Ca2N2S (C2/c)

The starting structure is a calculated one from the Alexandria database (agm003404495).

Structure relaxed by r2SCAN in our DFT code. Relaxed separately: PBEsol (our DFT code), the machine-learned potential SevenNet-l3i5 and the hybrid HSE06 (our DFT code).

Computing times, on virtual CPUs of a shared AMD EPYC server
Method | k-points | One run
r2SCAN (our DFT code) | 9×9×5 | 1.7 min on 1 CPU
PBEsol (our DFT code) | 9×9×5 | 75 s on 1 CPU
r2SCAN (our DFT code, second run) | 9×9×5 | 79 s on 1 CPU
TASK (VASP) | 9×9×5 | not given
HSE06 (our DFT code) | 9×9×5 | 54 s on 8 CPUs
SevenNet-l3i5 | n/a | under 1 s on 1 CPU
One run is the wall time to compute the 10-atom cell from scratch, at fixed geometry with those k-points, plus any analysis of its bands, orbitals and charges, which differs between methods.

The formation energy's elemental references include the S8 molecule. The density of states is a broadened average over interpolated bands, and can be 20% or more from the value at the Fermi level itself.

The crystal is monoclinic (C2/c). Its primitive cell in POSCAR format:
Ca2N2S
1.0
-1.962 6.8527 0.0156
1.962 6.8527 0.0156
0 -1.8392 -6.4762
N S Ca
4 2 4
Direct
0.0624 0.3854 0.0414
0.9376 0.6146 0.9586
0.6146 0.9376 0.4586
0.3854 0.0624 0.5414
0.257 0.743 0.75
0.743 0.257 0.25
0.8806 0.3715 0.6566
0.1194 0.6285 0.3434
0.6285 0.1194 0.8434
0.3715 0.8806 0.1566

Property | r2SCAN | PBEsol | SevenNet-l3i5 | HSE06
Formation energy (eV/atom) | −1.291 | −1.203 | −1.172 | −1.087
Volume per atom (Å³) | 17.40 | 16.84 | 17.57 | 18.11
Bulk modulus (GPa) | n/a | 60 | 62 | 55
Density of states at E_F (states/eV per atom) | 0.47 | 0.50 | n/a | n/a
Shear modulus (GPa) | n/a | 33 | 26 | 31
Debye temperature from elasticity (K) | n/a | 446 | 400 | 439
Highest phonon at Γ (cm⁻¹) | 1584 | 1577 | 1673 | 1629

It has no band gap in r2SCAN, and the states at the Fermi level are mainly N p.

At 0 K, r2SCAN finds no imaginary vibration at the zone centre.